Relaxed structures: NbSSe

In a sheet of NbSSe, a fraction x of the Se atoms was replaced by Te. Every composition used one cell of 9 atoms with 3 of these sites, and the atoms and the in-plane lattice relaxed.

A sheet of Nb3S3TeSe2, relaxed in PBEsol (VASP):
9
Lattice="0 5.8698 0 -5.0834 -2.9349 0 0 0 16.2916" pbc="T T F"
S -1.694 0.978 6.5
S 0 3.913 6.5
S -3.389 -1.957 6.57
Nb -1.678 -0.969 7.996
Nb -3.389 1.937 7.996
Nb -0.017 1.966 7.996
Se -1.694 0.978 9.715
Se 0 3.913 9.715
Te -3.389 -1.957 9.979

A sheet of Nb3S3Te2Se, relaxed in PBEsol (VASP):
9
Lattice="0 5.9281 0 -5.1339 -2.9641 0 0 0 16.3406" pbc="T T F"
S -3.423 -1.976 6.493
S -1.711 0.988 6.564
S 0 3.952 6.564
Nb -5.12 -0.996 7.984
Nb -1.725 -0.996 7.984
Nb -3.423 1.992 7.984
Se -3.423 -1.976 9.683
Te -1.711 0.988 9.963
Te 0 3.952 9.963

A sheet of NbSTe, relaxed in PBEsol (VASP):
9
Lattice="0 6.0154 0 -5.2095 -3.0077 0 0 0 16.3895" pbc="T T F"
S -3.473 -2.005 6.57
S -1.736 1.003 6.57
S 0 4.01 6.57
Nb -1.736 -1.003 7.972
Nb -3.473 2.005 7.972
Nb 0 2.005 7.972
Te -3.473 -2.005 9.924
Te -1.736 1.003 9.924
Te 0 4.01 9.924
